Relaxed structures: ScInN2

Biaxial strain was applied to ScInN2 in the (10-10) plane. Positive strain is tensile. Indices refer to the conventional cell of the ordered crystal (R-3m). On the cubic axes of the simpler crystal in which Sc and In aren't told apart, (10-10) is of the type {211}. The atoms and the rest of the lattice relaxed, so that the only stress is the imposed one.

ScInN2 (R-3m), +1% biaxial strain in the (10-10) plane, relaxed in PBEsol (VASP):
{"group": "C2/m", "cell": {"a": 5.599, "b": 3.284, "c": 5.555, "beta": 109.33}, "sites": [["In", "2a", 0, 0, 0], ["N", "4i", 0.2451, 0, 0.7371], ["Sc", "2d", 0, 0.5, 0.5]]}

ScInN2 (R-3m), +2% biaxial strain in the (10-10) plane, relaxed in PBEsol (VASP):
{"group": "C2/m", "cell": {"a": 5.568, "b": 3.317, "c": 5.588, "beta": 108.69}, "sites": [["In", "2a", 0, 0, 0], ["N", "4i", 0.2444, 0, 0.737], ["Sc", "2d", 0, 0.5, 0.5]]}

ScInN2 (R-3m), +3% biaxial strain in the (10-10) plane, relaxed in PBEsol (VASP):
{"group": "C2/m", "cell": {"a": 5.537, "b": 3.349, "c": 5.617, "beta": 107.93}, "sites": [["In", "2a", 0, 0, 0], ["N", "4i", 0.2433, 0, 0.7369], ["Sc", "2d", 0, 0.5, 0.5]]}

ScInN2 (R-3m), +3% biaxial strain in the (10-10) plane, other dimensions held, relaxed in PBEsol (VASP):
{"group": "C2/m", "cell": {"a": 5.632, "b": 3.349, "c": 5.665, "beta": 109.35}, "sites": [["In", "2a", 0, 0, 0], ["N", "4i", 0.2453, 0, 0.7369], ["Sc", "2d", 0, 0.5, 0.5]]}
